Relaxed structures: C12H12Cl4N2Pd

In C12H12Cl4N2Pd, every Pd atom was replaced by Ni or Pt. Each began in the structure of C12H12Cl4N2Pd, and the atoms and the lattice relaxed within its symmetry.

C12H12Cl4N2Pd (P-1), relaxed in r2SCAN+D3(BJ) (doubtful):
{"group": "P-1", "cell": {"a": 6.748, "b": 7.095, "c": 8.206, "alpha": 70.23, "beta": 74.26, "gamma": 77.81}, "sites": [["C", "2i", 0.0472, 0.4064, 0.5338], ["C", "2i", 0.1138, 0.294, 0.2621], ["C", "2i", 0.1296, 0.2598, 0.4373], ["C", "2i", 0.1931, 0.1443, 0.182], ["C", "2i", 0.2281, 0.0714, 0.5238], ["C", "2i", 0.3051, 0.9267, 0.4379], ["Cl", "2i", 0.2538, 0.7856, 0.9748], ["Cl", "2i", 0.4224, 0.4453, 0.7613], ["H", "2i", 0.0361, 0.4335, 0.1888], ["H", "2i", 0.0651, 0.3562, 0.6699], ["H", "2i", 0.1851, 0.1596, 0.0485], ["H", "2i", 0.2419, 0.0355, 0.6598], ["H", "2i", 0.3424, 0.8565, 0.2086], ["H", "2i", 0.3788, 0.7774, 0.4985], ["N", "2i", 0.2856, 0.9669, 0.2706], ["Pd", "1e", 0.5, 0.5, 0]]}

C12H12Cl4N2Pd (P-1), relaxed in rVV10:
{"group": "P-1", "cell": {"a": 6.769, "b": 7.164, "c": 8.264, "alpha": 69.27, "beta": 73.72, "gamma": 76.78}, "sites": [["C", "2i", 0.0487, 0.4055, 0.5333], ["C", "2i", 0.1122, 0.2972, 0.2611], ["C", "2i", 0.13, 0.2597, 0.4367], ["C", "2i", 0.1909, 0.1484, 0.1802], ["C", "2i", 0.2304, 0.0686, 0.5227], ["C", "2i", 0.3075, 0.9249, 0.4363], ["Cl", "2i", 0.2482, 0.7911, 0.9756], ["Cl", "2i", 0.4196, 0.4485, 0.7597], ["H", "2i", 0.0323, 0.4387, 0.1886], ["H", "2i", 0.0704, 0.3534, 0.6692], ["H", "2i", 0.1805, 0.1664, 0.0466], ["H", "2i", 0.2454, 0.0298, 0.6593], ["H", "2i", 0.3421, 0.858, 0.2059], ["H", "2i", 0.3827, 0.7738, 0.4969], ["N", "2i", 0.2858, 0.9683, 0.2684], ["Pd", "1e", 0.5, 0.5, 0]]}

C12H12Cl4N2Ni (P-1), relaxed in rVV10:
{"group": "P-1", "cell": {"a": 6.684, "b": 7.194, "c": 8.063, "alpha": 70.58, "beta": 74.36, "gamma": 77.42}, "sites": [["C", "2i", 0.0491, 0.4074, 0.5347], ["C", "2i", 0.1207, 0.292, 0.2578], ["C", "2i", 0.1323, 0.2595, 0.4382], ["C", "2i", 0.1989, 0.1404, 0.1782], ["C", "2i", 0.2276, 0.071, 0.5293], ["C", "2i", 0.3043, 0.9243, 0.444], ["Cl", "2i", 0.2621, 0.7713, 0.9751], ["Cl", "2i", 0.424, 0.4498, 0.7669], ["H", "2i", 0.0452, 0.4315, 0.1809], ["H", "2i", 0.0693, 0.3606, 0.6733], ["H", "2i", 0.1925, 0.1546, 0.0413], ["H", "2i", 0.2389, 0.0365, 0.669], ["H", "2i", 0.3436, 0.8501, 0.2098], ["H", "2i", 0.3752, 0.7751, 0.5087], ["N", "2i", 0.2879, 0.9626, 0.2716], ["Ni", "1e", 0.5, 0.5, 0]]}

C12H12Cl4N2Pt (P-1), relaxed in r2SCAN+D3(BJ) (doubtful):
{"group": "P-1", "cell": {"a": 6.747, "b": 7.134, "c": 8.126, "alpha": 71.18, "beta": 75.09, "gamma": 78.42}, "sites": [["C", "2i", 0.0433, 0.4068, 0.536], ["C", "2i", 0.1162, 0.2898, 0.2637], ["C", "2i", 0.1275, 0.2593, 0.4408], ["C", "2i", 0.1976, 0.1398, 0.1845], ["C", "2i", 0.2239, 0.0742, 0.53], ["C", "2i", 0.3029, 0.9291, 0.4452], ["Cl", "2i", 0.2542, 0.7799, 0.9756], ["Cl", "2i", 0.4217, 0.4421, 0.7603], ["H", "2i", 0.0398, 0.4263, 0.1883], ["H", "2i", 0.0532, 0.3585, 0.6748], ["H", "2i", 0.1932, 0.1527, 0.0495], ["H", "2i", 0.2349, 0.0419, 0.6672], ["H", "2i", 0.3459, 0.8548, 0.2146], ["H", "2i", 0.375, 0.7822, 0.5078], ["N", "2i", 0.2877, 0.9658, 0.2757], ["Pt", "1e", 0.5, 0.5, 0]]}

C12H12Cl4N2Pt (P-1), relaxed in rVV10:
{"group": "P-1", "cell": {"a": 6.761, "b": 7.221, "c": 8.207, "alpha": 70.0, "beta": 74.2, "gamma": 76.86}, "sites": [["C", "2i", 0.0446, 0.4054, 0.5354], ["C", "2i", 0.1144, 0.2938, 0.2624], ["C", "2i", 0.1278, 0.259, 0.4397], ["C", "2i", 0.1953, 0.1448, 0.1821], ["C", "2i", 0.2267, 0.0704, 0.5278], ["C", "2i", 0.306, 0.9264, 0.4421], ["Cl", "2i", 0.2472, 0.7868, 0.9775], ["Cl", "2i", 0.4179, 0.4469, 0.7593], ["H", "2i", 0.0351, 0.4329, 0.1884], ["H", "2i", 0.0575, 0.354, 0.6741], ["H", "2i", 0.1881, 0.161, 0.0473], ["H", "2i", 0.239, 0.0341, 0.6654], ["H", "2i", 0.3459, 0.8566, 0.2107], ["H", "2i", 0.3799, 0.7772, 0.5042], ["N", "2i", 0.2882, 0.9672, 0.2724], ["Pt", "1e", 0.5, 0.5, 0]]}

C12H12Cl4N2Ni (P-1), held on the lattice of C12H12Cl4N2Pd, relaxed in r2SCAN+D3(BJ) (doubtful):
{"group": "P-1", "cell": {"a": 6.75, "b": 7.106, "c": 8.239, "alpha": 69.89, "beta": 73.87, "gamma": 77.24}, "sites": [["C", "2i", 0.0504, 0.4068, 0.5322], ["C", "2i", 0.1169, 0.2958, 0.2605], ["C", "2i", 0.1319, 0.2601, 0.4358], ["C", "2i", 0.1937, 0.145, 0.1813], ["C", "2i", 0.2292, 0.0695, 0.5221], ["C", "2i", 0.3043, 0.9243, 0.4368], ["Cl", "2i", 0.2706, 0.775, 0.9734], ["Cl", "2i", 0.4273, 0.4513, 0.7741], ["H", "2i", 0.0418, 0.4372, 0.1865], ["H", "2i", 0.0745, 0.3573, 0.6662], ["H", "2i", 0.1852, 0.1615, 0.0482], ["H", "2i", 0.2435, 0.0322, 0.6577], ["H", "2i", 0.3396, 0.8546, 0.208], ["H", "2i", 0.3773, 0.7739, 0.4978], ["N", "2i", 0.2841, 0.9653, 0.27], ["Ni", "1e", 0.5, 0.5, 0]]}

C12H12Cl4N2Ni (P-1), held on the lattice of C12H12Cl4N2Pd, relaxed in rVV10:
{"group": "P-1", "cell": {"a": 6.769, "b": 7.166, "c": 8.273, "alpha": 69.21, "beta": 73.65, "gamma": 76.65}, "sites": [["C", "2i", 0.051, 0.406, 0.5325], ["C", "2i", 0.1165, 0.2971, 0.2602], ["C", "2i", 0.1321, 0.2596, 0.4364], ["C", "2i", 0.1934, 0.147, 0.1806], ["C", "2i", 0.2304, 0.0673, 0.5234], ["C", "2i", 0.3062, 0.9225, 0.438], ["Cl", "2i", 0.2657, 0.7777, 0.9744], ["Cl", "2i", 0.4242, 0.4533, 0.7726], ["H", "2i", 0.0397, 0.4398, 0.1861], ["H", "2i", 0.0762, 0.3553, 0.6671], ["H", "2i", 0.1839, 0.1653, 0.0468], ["H", "2i", 0.2449, 0.0281, 0.66], ["H", "2i", 0.3413, 0.8546, 0.2078], ["H", "2i", 0.3799, 0.771, 0.5], ["N", "2i", 0.2855, 0.9655, 0.2699], ["Ni", "1e", 0.5, 0.5, 0]]}
